Relaxed structures: SrW2O6

Biaxial strain was applied to SrW2O6 in the (001) plane. Positive strain is tensile. Indices refer to the conventional cell of the ordered crystal (C2/m). The atoms and the rest of the lattice relaxed, so that the only stress is the imposed one.

SrW2O6 (C2/m), relaxed in HISS+SOC (our DFT code):
{"group": "C2/m", "cell": {"a": 5.058, "b": 8.75, "c": 5.637, "beta": 94.02}, "sites": [["O", "4i", 0.1324, 0.5, 0.2741], ["O", "8j", 0.1896, 0.1847, 0.3132], ["Sr", "2a", 0, 0, 0], ["W", "4h", 0, 0.3552, 0.5]]}

SrW2O6 (C2/m), relaxed in BLYP (SIESTA):
{"group": "C2/m", "cell": {"a": 5.199, "b": 9.034, "c": 5.733, "beta": 94.1}, "sites": [["O", "4i", 0.1331, 0.5, 0.2725], ["O", "8j", 0.1917, 0.1856, 0.3104], ["Sr", "2a", 0, 0, 0], ["W", "4h", 0, 0.3558, 0.5]]}

SrW2O6 (C2/m), -0.5% biaxial strain in the (001) plane, relaxed in HSE06 (our DFT code):
{"group": "C2/m", "cell": {"a": 5.047, "b": 8.759, "c": 5.674, "beta": 94.17}, "sites": [["O", "4i", 0.1332, 0.5, 0.2739], ["O", "8j", 0.1884, 0.1849, 0.3121], ["Sr", "2a", 0, 0, 0], ["W", "4h", 0, 0.3553, 0.5]]}

SrW2O6 (C2/m), -0.5% biaxial strain in the (001) plane, relaxed in PBEsol (our DFT code):
{"group": "C2/m", "cell": {"a": 5.039, "b": 8.771, "c": 5.629, "beta": 94.39}, "sites": [["O", "4i", 0.1326, 0.5, 0.2701], ["O", "8j", 0.1846, 0.1849, 0.31], ["Sr", "2a", 0, 0, 0], ["W", "4h", 0, 0.3549, 0.5]]}

SrW2O6 (C2/m), -0.5% biaxial strain in the (001) plane, relaxed in r2SCAN (our DFT code):
{"group": "C2/m", "cell": {"a": 5.048, "b": 8.79, "c": 5.669, "beta": 94.46}, "sites": [["O", "4i", 0.1327, 0.5, 0.2717], ["O", "8j", 0.1864, 0.1851, 0.311], ["Sr", "2a", 0, 0, 0], ["W", "4h", 0, 0.3555, 0.5]]}

SrW2O6 (C2/m), -0.5% biaxial strain in the (001) plane, relaxed in HISS+SOC (our DFT code):
{"group": "C2/m", "cell": {"a": 5.031, "b": 8.705, "c": 5.663, "beta": 94.05}, "sites": [["O", "4i", 0.1327, 0.5, 0.2745], ["O", "8j", 0.1879, 0.1844, 0.3135], ["Sr", "2a", 0, 0, 0], ["W", "4h", 0, 0.355, 0.5]]}

SrW2O6 (C2/m), -0.5% biaxial strain in the (001) plane, relaxed in BLYP (SIESTA):
{"group": "C2/m", "cell": {"a": 5.171, "b": 8.992, "c": 5.758, "beta": 94.14}, "sites": [["O", "4i", 0.1333, 0.5, 0.2728], ["O", "8j", 0.1902, 0.1854, 0.3107], ["Sr", "2a", 0, 0, 0], ["W", "4h", 0, 0.3557, 0.5]]}

SrW2O6 (C2/m), -1% biaxial strain in the (001) plane, relaxed in HSE06 (our DFT code):
{"group": "C2/m", "cell": {"a": 5.023, "b": 8.715, "c": 5.698, "beta": 94.19}, "sites": [["O", "4i", 0.1336, 0.5, 0.2742], ["O", "8j", 0.187, 0.1846, 0.3123], ["Sr", "2a", 0, 0, 0], ["W", "4h", 0, 0.3551, 0.5]]}

SrW2O6 (C2/m), -1% biaxial strain in the (001) plane, relaxed in PBEsol (our DFT code):
{"group": "C2/m", "cell": {"a": 5.014, "b": 8.727, "c": 5.655, "beta": 94.41}, "sites": [["O", "4i", 0.1331, 0.5, 0.2706], ["O", "8j", 0.1834, 0.1846, 0.3102], ["Sr", "2a", 0, 0, 0], ["W", "4h", 0, 0.3547, 0.5]]}

SrW2O6 (C2/m), -1% biaxial strain in the (001) plane, relaxed in r2SCAN (our DFT code):
{"group": "C2/m", "cell": {"a": 5.024, "b": 8.746, "c": 5.694, "beta": 94.49}, "sites": [["O", "4i", 0.1331, 0.5, 0.2722], ["O", "8j", 0.185, 0.1848, 0.3113], ["Sr", "2a", 0, 0, 0], ["W", "4h", 0, 0.3553, 0.5]]}

SrW2O6 (C2/m), -1% biaxial strain in the (001) plane, relaxed in HISS+SOC (our DFT code):
{"group": "C2/m", "cell": {"a": 5.006, "b": 8.661, "c": 5.687, "beta": 94.06}, "sites": [["O", "4i", 0.1331, 0.5, 0.2748], ["O", "8j", 0.1866, 0.1841, 0.3137], ["Sr", "2a", 0, 0, 0], ["W", "4h", 0, 0.3548, 0.5]]}

SrW2O6 (C2/m), -1% biaxial strain in the (001) plane, relaxed in BLYP (SIESTA):
{"group": "C2/m", "cell": {"a": 5.145, "b": 8.946, "c": 5.783, "beta": 94.17}, "sites": [["O", "4i", 0.1334, 0.5, 0.273], ["O", "8j", 0.1888, 0.1852, 0.311], ["Sr", "2a", 0, 0, 0], ["W", "4h", 0, 0.3554, 0.5]]}

SrW2O6 (C2/m), -1.5% biaxial strain in the (001) plane, relaxed in HSE06 (our DFT code):
{"group": "C2/m", "cell": {"a": 4.999, "b": 8.671, "c": 5.722, "beta": 94.22}, "sites": [["O", "4i", 0.134, 0.5, 0.2747], ["O", "8j", 0.1857, 0.1843, 0.3125], ["Sr", "2a", 0, 0, 0], ["W", "4h", 0, 0.3548, 0.5]]}

SrW2O6 (C2/m), -1.5% biaxial strain in the (001) plane, relaxed in PBEsol (our DFT code):
{"group": "C2/m", "cell": {"a": 4.99, "b": 8.683, "c": 5.68, "beta": 94.43}, "sites": [["O", "4i", 0.1336, 0.5, 0.2711], ["O", "8j", 0.1821, 0.1842, 0.3104], ["Sr", "2a", 0, 0, 0], ["W", "4h", 0, 0.3544, 0.5]]}

SrW2O6 (C2/m), -1.5% biaxial strain in the (001) plane, relaxed in r2SCAN (our DFT code):
{"group": "C2/m", "cell": {"a": 4.999, "b": 8.702, "c": 5.72, "beta": 94.53}, "sites": [["O", "4i", 0.1334, 0.5, 0.2726], ["O", "8j", 0.1836, 0.1845, 0.3115], ["Sr", "2a", 0, 0, 0], ["W", "4h", 0, 0.355, 0.5]]}

SrW2O6 (C2/m), -1.5% biaxial strain in the (001) plane, relaxed in HISS+SOC (our DFT code):
{"group": "C2/m", "cell": {"a": 4.982, "b": 8.618, "c": 5.71, "beta": 94.09}, "sites": [["O", "4i", 0.1336, 0.5, 0.2752], ["O", "8j", 0.1853, 0.1837, 0.3139], ["Sr", "2a", 0, 0, 0], ["W", "4h", 0, 0.3545, 0.5]]}

SrW2O6 (C2/m), -1.5% biaxial strain in the (001) plane, relaxed in BLYP (SIESTA):
{"group": "C2/m", "cell": {"a": 5.121, "b": 8.901, "c": 5.807, "beta": 94.18}, "sites": [["O", "4i", 0.1338, 0.5, 0.2734], ["O", "8j", 0.1876, 0.1849, 0.3112], ["Sr", "2a", 0, 0, 0], ["W", "4h", 0, 0.3552, 0.5]]}

SrW2O6 (C2/m), -1.5% biaxial strain in the (001) plane, other dimensions held, relaxed in HSE06 (our DFT code):
{"group": "C2/m", "cell": {"a": 4.999, "b": 8.671, "c": 5.649, "beta": 94.1}, "sites": [["O", "4i", 0.1334, 0.5, 0.2719], ["O", "8j", 0.186, 0.1844, 0.3108], ["Sr", "2a", 0, 0, 0], ["W", "4h", 0, 0.3548, 0.5]]}

SrW2O6 (C2/m), -1.5% biaxial strain in the (001) plane, other dimensions held, relaxed in PBEsol (our DFT code):
{"group": "C2/m", "cell": {"a": 4.991, "b": 8.683, "c": 5.601, "beta": 94.3}, "sites": [["O", "4i", 0.1326, 0.5, 0.2679], ["O", "8j", 0.1824, 0.1844, 0.3085], ["Sr", "2a", 0, 0, 0], ["W", "4h", 0, 0.3544, 0.5]]}

SrW2O6 (C2/m), -1.5% biaxial strain in the (001) plane, other dimensions held, relaxed in r2SCAN (our DFT code):
{"group": "C2/m", "cell": {"a": 5.0, "b": 8.702, "c": 5.641, "beta": 94.35}, "sites": [["O", "4i", 0.1327, 0.5, 0.2694], ["O", "8j", 0.1841, 0.1847, 0.3096], ["Sr", "2a", 0, 0, 0], ["W", "4h", 0, 0.355, 0.5]]}

SrW2O6 (C2/m), -1.5% biaxial strain in the (001) plane, other dimensions held, relaxed in HISS+SOC (our DFT code):
{"group": "C2/m", "cell": {"a": 4.983, "b": 8.618, "c": 5.639, "beta": 93.96}, "sites": [["O", "4i", 0.1329, 0.5, 0.2724], ["O", "8j", 0.1856, 0.1839, 0.3122], ["Sr", "2a", 0, 0, 0], ["W", "4h", 0, 0.3545, 0.5]]}

SrW2O6 (C2/m), -1.5% biaxial strain in the (001) plane, other dimensions held, relaxed in BLYP (SIESTA):
{"group": "C2/m", "cell": {"a": 5.121, "b": 8.901, "c": 5.732, "beta": 94.05}, "sites": [["O", "4i", 0.1332, 0.5, 0.2706], ["O", "8j", 0.1878, 0.1851, 0.3095], ["Sr", "2a", 0, 0, 0], ["W", "4h", 0, 0.3551, 0.5]]}
